Relaxed structures: BaSi2

One point defect at a time was put into BaSi2: Si interstitial; Ba interstitial; K interstitial. The perfect cell has 24 atoms. Its lattice was held, and the atoms relaxed.

A neutral Si interstitial in BaSi2 (P4332), 24-atom cell, relaxed in r2SCAN (our DFT code):
25
Lattice="6.7397 0 -6.7397 0 -6.7397 -6.7397 -6.7397 6.7397 0" pbc="T T T"
Si 1.489 -2.772 -11.741
Si 4.403 -5.644 -11.194
Si 2.611 -4.234 -10.384
Si -0.627 0.647 -9.477
Ba 2.33 -0.881 -9.212
Si 1.005 2.295 -8.922
Si 0.954 -4.639 -8.702
Si 5.423 -1.145 -7.771
Si -1.16 -1.037 -7.836
Ba -2.68 2.666 -7.507
Si 0.593 4.132 -7.292
Si 0.394 -2.853 -7.19
Si -3.888 -2.035 -6.6
Si -2.639 -0.178 -6.181
Si 3.718 -0.595 -6.123
Ba 0.682 0.854 -5.866
Ba -5.909 0.651 -5.765
Si 2.04 -2.263 -5.523
Si -2.328 1.233 -4.333
Ba -1.139 -2.542 -4.236
Ba -1.313 4.348 -3.989
Si -4.118 2.828 -3.84
Si -0.629 0.447 -2.743
Ba -4.303 5.957 -2.636
Ba -2.492 2.232 -0.902

A neutral Si interstitial in BaSi2 (P4332), 24-atom cell, relaxed in PBEsol (our DFT code):
25
Lattice="6.6606 0 -6.6606 0 -6.6606 -6.6606 -6.6606 6.6606 0" pbc="T T T"
Si 1.445 -2.73 -11.575
Si 4.375 -5.569 -11.098
Si 2.617 -4.182 -10.258
Si -0.627 0.622 -9.366
Ba 2.294 -0.87 -9.098
Si 0.988 2.263 -8.792
Si 0.972 -4.599 -8.588
Si -1.165 -1.068 -7.74
Si 5.349 -1.127 -7.69
Ba -2.656 2.654 -7.401
Si 0.562 4.084 -7.2
Si 0.384 -2.841 -7.094
Si -3.815 -2.05 -6.529
Si 3.64 -0.564 -6.073
Si -2.617 -0.159 -6.1
Ba 0.655 0.864 -5.804
Ba -5.825 0.621 -5.693
Si 1.996 -2.217 -5.442
Si -2.29 1.235 -4.262
Ba -1.132 -2.506 -4.188
Ba -1.334 4.335 -3.984
Si -4.074 2.805 -3.777
Si -0.581 0.417 -2.731
Ba -4.229 5.899 -2.599
Ba -2.425 2.184 -0.936

A neutral Si interstitial in BaSi2 (P4332), 24-atom cell, relaxed in SG4 (VASP):
25
Lattice="6.6398 0 -6.6398 0 -6.6398 -6.6398 -6.6398 6.6398 0" pbc="T T T"
Si 1.449 -2.725 -11.544
Si 4.367 -5.557 -11.065
Si 2.617 -4.172 -10.231
Si -0.631 0.617 -9.33
Ba 2.289 -0.867 -9.073
Si 0.98 2.26 -8.763
Si 0.965 -4.574 -8.573
Si -1.17 -1.073 -7.709
Si 5.333 -1.118 -7.66
Ba -2.642 2.646 -7.378
Si 0.556 4.073 -7.178
Si 0.383 -2.831 -7.073
Si -3.8 -2.041 -6.524
Si 3.627 -0.566 -6.051
Si -2.612 -0.155 -6.074
Ba 0.65 0.86 -5.787
Ba -5.807 0.624 -5.676
Si 1.99 -2.214 -5.425
Ba -1.13 -2.496 -4.171
Si -2.285 1.231 -4.241
Ba -1.322 4.315 -3.971
Si -4.063 2.797 -3.762
Si -0.578 0.417 -2.723
Ba -4.216 5.885 -2.596
Ba -2.42 2.175 -0.931

A neutral Ba interstitial in BaSi2 (P4332), 24-atom cell, relaxed in r2SCAN (our DFT code):
25
Lattice="6.7397 0 -6.7397 0 -6.7397 -6.7397 -6.7397 6.7397 0" pbc="T T T"
Si 2.427 -2.504 -12.294
Ba 0.972 0.279 -11.764
Si 4.385 -5.85 -11.018
Si 2.946 -3.967 -10.506
Si -0.869 0.276 -9.254
Ba 3.018 -0.785 -9.189
Si 1.019 -4.27 -9.046
Si 0.818 1.855 -8.862
Ba -4.384 -0.207 -8.584
Si 0.493 -2.176 -7.941
Si -1.665 -1.404 -7.878
Si 5.914 -1.021 -7.687
Ba -2.309 2.613 -7.453
Si 0.822 3.865 -7.462
Si 1.265 -4.044 -6.647
Si 2.027 -1.907 -6.162
Si 4.116 -0.773 -6.061
Si -2.748 -0.73 -5.921
Ba 1.004 0.956 -5.738
Si -2.126 1.067 -4.534
Ba -0.509 4.162 -4.327
Ba -0.682 -2.552 -4.157
Ba -3.778 3.57 -3.467
Si -0.548 0.599 -2.789
Ba -2.043 2.294 -0.406

A neutral Ba interstitial in BaSi2 (P4332), 24-atom cell, relaxed in PBEsol (our DFT code):
25
Lattice="6.6606 0 -6.6606 0 -6.6606 -6.6606 -6.6606 6.6606 0" pbc="T T T"
Si 2.439 -2.478 -12.175
Ba 0.959 0.264 -11.602
Si 4.318 -5.801 -10.894
Si 2.902 -3.915 -10.359
Ba 2.995 -0.797 -9.097
Si -0.857 0.245 -9.119
Si 0.946 -4.241 -8.973
Si 0.851 1.821 -8.762
Ba -4.33 -0.141 -8.391
Si 0.46 -2.116 -7.912
Si -1.705 -1.389 -7.704
Si 5.848 -1.065 -7.604
Si 0.834 3.814 -7.371
Ba -2.276 2.565 -7.348
Si 1.251 -4.033 -6.594
Si 1.981 -1.885 -6.129
Si 4.056 -0.768 -6.017
Si -2.721 -0.628 -5.753
Ba 1.007 0.947 -5.655
Si -2.085 1.166 -4.374
Ba -0.498 4.147 -4.313
Ba -0.686 -2.588 -4.181
Ba -3.769 3.681 -3.412
Si -0.471 0.457 -2.8
Ba -1.995 2.209 -0.505

A neutral Ba interstitial in BaSi2 (P4332), 24-atom cell, relaxed in SG4 (VASP):
25
Lattice="6.6398 0 -6.6398 0 -6.6398 -6.6398 -6.6398 6.6398 0" pbc="T T T"
Si 2.453 -2.467 -12.147
Ba 0.956 0.267 -11.563
Si 4.294 -5.798 -10.855
Si 2.881 -3.909 -10.328
Ba 2.99 -0.812 -9.073
Si -0.844 0.234 -9.083
Si 0.918 -4.234 -8.96
Si 0.864 1.815 -8.737
Ba -4.318 -0.117 -8.333
Si 0.446 -2.101 -7.905
Si -1.708 -1.371 -7.642
Si 5.836 -1.076 -7.577
Ba -2.265 2.548 -7.319
Si 0.845 3.801 -7.348
Si 1.244 -4.025 -6.592
Si 1.974 -1.883 -6.131
Si 4.041 -0.768 -6.003
Si -2.706 -0.591 -5.699
Ba 0.992 0.934 -5.641
Si -2.075 1.193 -4.314
Ba -0.492 4.143 -4.315
Ba -0.688 -2.607 -4.189
Ba -3.765 3.725 -3.398
Si -0.451 0.417 -2.796
Ba -1.999 2.188 -0.542

A neutral K interstitial in BaSi2 (P4332), 24-atom cell, relaxed in r2SCAN (our DFT code):
{"group": "R32", "cell": {"a": 9.531, "c": 23.347}, "sites": [["Ba", "6c", 0, 0, 0.2559], ["Ba", "9d", 0, 0.3108, 0], ["Ba", "9e", 0, 0.2447, 0.5], ["K", "3a", 0, 0, 0], ["Si", "6c", 0, 0, 0.1246], ["Si", "6c", 0, 0, 0.396], ["Si", "18f", 0.0283, 0.7531, 0.3831], ["Si", "18f", 0.0582, 0.5995, 0.5477]]}

A neutral K interstitial in BaSi2 (P4332), 24-atom cell, relaxed in PBEsol (our DFT code):
{"group": "R32", "cell": {"a": 9.42, "c": 23.073}, "sites": [["Ba", "6c", 0, 0, 0.2563], ["Ba", "9d", 0, 0.3111, 0], ["Ba", "9e", 0, 0.244, 0.5], ["K", "3a", 0, 0, 0], ["Si", "6c", 0, 0, 0.1247], ["Si", "6c", 0, 0, 0.3962], ["Si", "18f", 0.0283, 0.7539, 0.383], ["Si", "18f", 0.056, 0.5962, 0.5481]]}

A neutral K interstitial in BaSi2 (P4332), 24-atom cell, relaxed in SG4 (VASP):
{"group": "R32", "cell": {"a": 9.39, "c": 23.001}, "sites": [["Ba", "6c", 0, 0, 0.2567], ["Ba", "9d", 0, 0.3112, 0], ["Ba", "9e", 0, 0.2443, 0.5], ["K", "3a", 0, 0, 0], ["Si", "6c", 0, 0, 0.1251], ["Si", "6c", 0, 0, 0.3963], ["Si", "18f", 0.028, 0.754, 0.3829], ["Si", "18f", 0.0561, 0.5967, 0.5481]]}
